InAlWSe6 (P-31c)

InAlWSe6 was derived from InAlWO6 (P-31c) by replacing O by Se.

Method
The geometry is from r2SCAN (VASP, 520 eV cutoff) under symmetry constraints. Values from PBEsol (GPAW) and the machine-learned potential PET-MAD-S 1.6 follow a separate relaxation.

Computing times, on virtual CPUs of a shared AMD EPYC server
Method | k-points | One run
r2SCAN (VASP) | 6×6×3 | not given
r2SCAN (GPAW) | 6×6×3 | 48 min on 8 CPUs
PBEsol (GPAW) | 6×6×3 | 4.9 min on 8 CPUs
r2SCAN+rVV10 (VASP) | 6×6×3 | not given
mBEEF (VASP) | 6×6×3 | not given
PET-MAD-S 1.6 | n/a | under 1 s on 1 CPU
One run is the wall time to compute the 18-atom cell from scratch, at fixed geometry with those k-points, plus any analysis of its bands, orbitals and charges, which differs between methods.

A machine-learned potential finds that this structure, once disturbed, distorts and gains at least 54 meV per atom. The density of states is a broadened average over interpolated bands, and can be 20% or more from the value at the Fermi level itself.

Properties
Property | r2SCAN | PBEsol | PET-MAD-S 1.6
Formation energy (eV/atom) | −0.447 | −0.351 | n/a
Volume per atom (Å³) | 23.47 | 22.83 | 23.29
Bulk modulus (GPa) | n/a | n/a | 67
Density of states within 0.4 eV of E_F (states/eV per atom) | 0.40 | 0.47 | n/a

It has no band gap in r2SCAN, and the states at the Fermi level are mainly Se p and W d.

Stability
At 0 K, PET-MAD-S 1.6 finds it unstable, with imaginary vibration at the zone centre (down to 34i cm⁻¹).

Structure
The crystal is trigonal (P-31c). Its primitive cell in POSCAR format:
InAlWSe6
1.0
6.5185 0 0
-3.2592 5.6451 0
0 0 11.4798
Se Al In W
12 2 2 2
Direct
0.9982 0.3664 0.1263
0.0018 0.6336 0.8737
0.6336 0.6318 0.1263
0.3664 0.3682 0.8737
0.3682 0.0018 0.1263
0.6318 0.9982 0.8737
0.6336 0.0018 0.3737
0.3664 0.9982 0.6263
0.3682 0.3664 0.3737
0.6318 0.6336 0.6263
0.9982 0.6318 0.3737
0.0018 0.3682 0.6263
0.3333 0.6667 0.25
0.6667 0.3333 0.75
0 0 0
0 0 0.5
0.6667 0.3333 0.25
0.3333 0.6667 0.75